Relaxed structures: Ti2Sn3S6Se4

One point defect at a time was put into Ti2Sn3S6Se4: S vacancy (site 2 of 6); Se-on-S antisite (site 4 of 6). The perfect cell has 45 atoms. Its lattice was held, and the atoms relaxed.

A neutral S vacancy (site 2 of 6) in Ti2Sn3S6Se4 (P3m1), 45-atom cell, spin-polarized, relaxed in r2SCAN+D3(BJ):
{"group": "P31m", "cell": {"a": 6.287, "c": 29.94}, "sites": [["S", "1a", 0, 0, 0.0472], ["S", "1a", 0, 0, 0.2551], ["S", "1a", 0, 0, 0.4543], ["S", "2b", "1/3", "2/3", 0.0472], ["S", "2b", "1/3", "2/3", 0.2551], ["S", "2b", "1/3", "2/3", 0.4547], ["S", "2b", "1/3", "2/3", 0.6499], ["S", "3c", 0, 0.3324, 0.7461], ["S", "3c", 0, 0.3335, 0.3562], ["Se", "1a", 0, 0, 0.8397], ["Se", "2b", "1/3", "2/3", 0.8396], ["Se", "3c", 0, 0.3004, 0.5572], ["Se", "3c", 0, 0.3333, 0.1512], ["Se", "3c", 0, 0.3333, 0.9432], ["Sn", "3c", 0, 0.6663, 0.4052], ["Sn", "3c", 0, 0.6667, 0.2056], ["Sn", "3c", 0, "2/3", 0.9977], ["Ti", "3c", 0, 0.6057, 0.6031], ["Ti", "3c", 0, 0.6669, 0.7887]]}

A neutral S vacancy (site 2 of 6) in Ti2Sn3S6Se4 (P3m1), 45-atom cell, spin-polarized, relaxed in rVV10:
{"group": "P31m", "cell": {"a": 6.405, "c": 29.659}, "sites": [["S", "1a", 0, 0, 0.0495], ["S", "1a", 0, 0, 0.2571], ["S", "1a", 0, 0, 0.4551], ["S", "2b", "1/3", "2/3", 0.0495], ["S", "2b", "1/3", "2/3", 0.2571], ["S", "2b", "1/3", "2/3", 0.4557], ["S", "2b", "1/3", "2/3", 0.6502], ["S", "3c", 0, 0.3322, 0.7458], ["S", "3c", 0, 0.3335, 0.354], ["Se", "1a", 0, 0, 0.8409], ["Se", "2b", "1/3", "2/3", 0.8407], ["Se", "3c", 0, 0.2993, 0.556], ["Se", "3c", 0, 0.3333, 0.1497], ["Se", "3c", 0, 0.3334, 0.9419], ["Sn", "3c", 0, 0.6661, 0.4045], ["Sn", "3c", 0, 0.6667, 0.206], ["Sn", "3c", 0, 0.6667, 0.9984], ["Ti", "3c", 0, 0.603, 0.6029], ["Ti", "3c", 0, 0.6671, 0.7883]]}

A neutral Se-on-S antisite (site 4 of 6) in Ti2Sn3S6Se4 (P3m1), 45-atom cell, relaxed in r2SCAN+D3(BJ):
{"group": "P31m", "cell": {"a": 6.287, "c": 29.94}, "sites": [["S", "1a", 0, 0, 0.7464], ["S", "2b", "1/3", "2/3", 0.3575], ["S", "2b", "1/3", "2/3", 0.7464], ["S", "3c", 0, 0.666, 0.2538], ["S", "3c", 0, 0.6667, 0.6494], ["S", "3c", 0, 0.6667, 0.0466], ["S", "3c", 0, 0.6676, 0.456], ["Se", "1a", 0, 0, 0.15], ["Se", "1a", 0, 0, 0.3523], ["Se", "1a", 0, 0, 0.5563], ["Se", "1a", 0, 0, 0.9427], ["Se", "2b", "1/3", "2/3", 0.1499], ["Se", "2b", "1/3", "2/3", 0.5563], ["Se", "2b", "1/3", "2/3", 0.9427], ["Se", "3c", 0, 0.6667, 0.8395], ["Sn", "3c", 0, 0.3333, 0.9971], ["Sn", "3c", 0, 0.3333, 0.2043], ["Sn", "3c", 0, 0.3362, 0.4066], ["Ti", "3c", 0, 0.3333, 0.7883], ["Ti", "3c", 0, 0.3334, 0.6073]]}

A neutral Se-on-S antisite (site 4 of 6) in Ti2Sn3S6Se4 (P3m1), 45-atom cell, relaxed in rVV10:
{"group": "P31m", "cell": {"a": 6.405, "c": 29.659}, "sites": [["S", "1a", 0, 0, 0.7463], ["S", "2b", "1/3", "2/3", 0.3556], ["S", "2b", "1/3", "2/3", 0.7463], ["S", "3c", 0, 0.6657, 0.2558], ["S", "3c", 0, 0.6667, 0.649], ["S", "3c", 0, 0.6667, 0.0489], ["S", "3c", 0, 0.6674, 0.4572], ["Se", "1a", 0, 0, 0.1485], ["Se", "1a", 0, 0, 0.3501], ["Se", "1a", 0, 0, 0.5544], ["Se", "1a", 0, 0, 0.9414], ["Se", "2b", "1/3", "2/3", 0.1484], ["Se", "2b", "1/3", "2/3", 0.5544], ["Se", "2b", "1/3", "2/3", 0.9414], ["Se", "3c", 0, 0.6667, 0.8409], ["Sn", "3c", 0, 0.3333, 0.9978], ["Sn", "3c", 0, 0.3333, 0.2048], ["Sn", "3c", 0, 0.3365, 0.4063], ["Ti", "3c", 0, 0.3333, 0.7881], ["Ti", "3c", 0, 0.3334, 0.6069]]}
